Relaxed structures: Mg5MnPt6

Films of Mg5MnPt6 with (001) faces were cut to different thicknesses. Each has the bulk's composition, and bare surfaces. Indices refer to the conventional cell of the ordered crystal (Immm). On the tetragonal axes of the simpler crystal in which Mg and Mn aren't told apart, (001) is of the type {110}. The in-plane lattice was held at the bulk's, and all atoms relaxed.

The (001) surface of Mg5MnPt6 (Immm), 6.2 Å film, spin-polarized, relaxed in r2SCAN:
12
Lattice="4.1886 0 0 0 7.0089 0 0 0 17.1573" pbc="T T F"
Mg 0 0 6.325
Mg 0 3.504 6.324
Pt 2.094 1.751 6.654
Pt 2.094 5.258 6.654
Mn 2.094 0 8.579
Pt 0 1.701 8.579
Mg 2.094 3.504 8.579
Pt 0 5.308 8.579
Pt 2.094 1.751 10.504
Pt 2.094 5.258 10.504
Mg 0 0 10.832
Mg 0 3.504 10.833

The (001) surface of Mg5MnPt6 (Immm), 6.2 Å film, spin-polarized, relaxed in PBEsol:
12
Lattice="4.1461 0 0 0 7.0532 0 0 0 17.1573" pbc="T T F"
Mg 0 0 6.316
Mg 0 3.527 6.335
Pt 2.073 1.747 6.692
Pt 2.073 5.306 6.692
Mn 2.073 0 8.579
Pt 0 1.664 8.579
Mg 2.073 3.527 8.579
Pt 0 5.389 8.579
Pt 2.073 1.747 10.465
Pt 2.073 5.306 10.465
Mg 0 0 10.841
Mg 0 3.527 10.822

The (001) surface of Mg5MnPt6 (Immm), 12.4 Å film, spin-polarized, relaxed in r2SCAN:
24
Lattice="4.1886 0 0 0 7.0089 0 0 0 23.3746" pbc="T T F"
Mg 0 0 6.268
Mg 0 3.504 6.267
Pt 2.094 1.75 6.625
Pt 2.094 5.259 6.625
Mn 2.094 0 8.542
Pt 0 1.722 8.537
Pt 0 5.287 8.537
Mg 2.094 3.504 8.561
Mg 0 0 10.623
Pt 2.094 1.739 10.635
Mg 0 3.504 10.621
Pt 2.094 5.27 10.635
Pt 0 1.766 12.74
Pt 0 5.243 12.74
Mg 2.094 0 12.754
Mg 2.094 3.504 12.751
Mg 0 0 14.814
Pt 2.094 1.783 14.837
Mn 0 3.504 14.833
Pt 2.094 5.226 14.837
Pt 0 1.755 16.75
Pt 0 5.254 16.75
Mg 2.094 0 17.108
Mg 2.094 3.504 17.107

The (001) surface of Mg5MnPt6 (Immm), 12.4 Å film, spin-polarized, relaxed in PBEsol:
24
Lattice="4.1461 0 0 0 7.0532 0 0 0 23.3746" pbc="T T F"
Mg 0 0 6.297
Mg 0 3.527 6.302
Pt 2.073 1.751 6.692
Pt 2.073 5.303 6.692
Mn 2.073 0 8.569
Pt 0 1.696 8.569
Mg 2.073 3.527 8.593
Pt 0 5.357 8.569
Mg 0 0 10.647
Pt 2.073 1.735 10.633
Mg 0 3.527 10.623
Pt 2.073 5.318 10.633
Pt 0 1.792 12.741
Mg 2.073 3.527 12.727
Pt 0 5.262 12.741
Mg 2.073 0 12.752
Mg 0 0 14.781
Pt 2.073 1.83 14.806
Mn 0 3.527 14.806
Pt 2.073 5.223 14.806
Pt 0 1.776 16.682
Pt 0 5.277 16.682
Mg 2.073 0 17.073
Mg 2.073 3.527 17.077

The (001) surface of Mg5MnPt6 (Immm), 18.7 Å film, spin-polarized, relaxed in r2SCAN:
36
Lattice="4.1886 0 0 0 7.0089 0 0 0 29.5918" pbc="T T F"
Mg 0 0 6.239
Mg 0 3.504 6.239
Pt 2.094 1.753 6.591
Pt 2.094 5.256 6.591
Mn 2.094 0 8.506
Pt 0 1.721 8.504
Mg 2.094 3.504 8.532
Pt 0 5.288 8.504
Mg 0 0 10.588
Pt 2.094 1.736 10.602
Mg 0 3.504 10.586
Pt 2.094 5.273 10.602
Mg 2.094 0 12.71
Pt 0 1.765 12.709
Mg 2.094 3.504 12.702
Pt 0 5.244 12.709
Mg 0 0 14.796
Pt 2.094 1.777 14.796
Mn 0 3.504 14.796
Pt 2.094 5.232 14.796
Mg 2.094 0 16.882
Pt 0 1.765 16.882
Mg 2.094 3.504 16.889
Pt 0 5.244 16.882
Mg 0 0 19.004
Pt 2.094 1.736 18.99
Mg 0 3.504 19.005
Pt 2.094 5.273 18.99
Mn 2.094 0 21.085
Pt 0 1.721 21.088
Mg 2.094 3.504 21.06
Pt 0 5.288 21.088
Pt 2.094 1.753 23
Pt 2.094 5.256 23
Mg 0 0 23.353
Mg 0 3.504 23.353

The (001) surface of Mg5MnPt6 (Immm), 18.7 Å film, spin-polarized, relaxed in PBEsol:
36
Lattice="4.1461 0 0 0 7.0532 0 0 0 29.5918" pbc="T T F"
Mg 0 0 6.301
Mg 0 3.527 6.314
Pt 2.073 1.752 6.694
Pt 2.073 5.302 6.694
Mn 2.073 0 8.571
Pt 0 1.696 8.566
Mg 2.073 3.527 8.597
Pt 0 5.358 8.566
Mg 0 0 10.644
Pt 2.073 1.733 10.633
Mg 0 3.527 10.62
Pt 2.073 5.32 10.633
Mg 2.073 0 12.743
Pt 0 1.791 12.739
Mg 2.073 3.527 12.714
Pt 0 5.263 12.739
Mg 0 0 14.796
Pt 2.073 1.819 14.796
Mn 0 3.527 14.796
Pt 2.073 5.234 14.796
Mg 2.073 0 16.849
Pt 0 1.791 16.853
Mg 2.073 3.527 16.878
Pt 0 5.263 16.853
Mg 0 0 18.947
Pt 2.073 1.733 18.959
Mg 0 3.527 18.972
Pt 2.073 5.32 18.959
Mn 2.073 0 21.021
Pt 0 1.696 21.025
Mg 2.073 3.527 20.995
Pt 0 5.358 21.025
Pt 2.073 1.752 22.897
Pt 2.073 5.302 22.897
Mg 0 0 23.291
Mg 0 3.527 23.278
